Relaxed structures: ZnS

One point defect at a time was put into ZnS: S vacancy; Zn vacancy; S interstitial. The perfect cell has 32 atoms. Its lattice was held, and the atoms relaxed.

A neutral S interstitial in ZnS (F-43m), 32-atom cell, relaxed in PBEsol (VASP):
33
Lattice="-5.3588 5.3588 5.3588 -5.3588 -5.3588 -5.3588 5.3588 -5.3588 5.3588" pbc="T T T"
Zn -5.332 -5.307 -5.294
S -3.994 -6.664 -3.992
S -3.991 -3.908 -1.412
S -6.604 -1.297 -1.166
S -1.347 -1.293 -1.234
Zn -5.472 -5.127 -0.207
Zn -2.707 -2.647 0.032
Zn -0.018 -5.448 0.114
Zn -8.004 -2.665 0.08
Zn -5.276 0.087 0.087
S -1.37 -9.305 1.306
S -1.352 -4.006 1.342
S 1.365 -6.75 1.367
S -6.636 -4.007 1.392
S -3.994 -1.308 1.367
S -6.618 1.413 1.429
S -3.537 -7.016 2.283
Zn -2.712 0.087 2.648
Zn -0.065 -7.962 2.689
Zn 0.016 -2.665 2.655
Zn -5.28 -2.648 2.703
Zn -8.014 0.051 2.669
Zn -2.515 -5.127 2.942
Zn -5.394 2.56 3.048
S 1.338 -4.15 3.858
S -1.384 -1.297 3.901
S -6.641 -1.293 3.968
S -3.996 -3.907 4.147
S -3.967 1.209 4.235
Zn 2.766 -2.799 5.045
Zn -2.564 -2.602 5.404
S 0.909 -1.657 5.811
Zn -2.611 -0.089 7.979
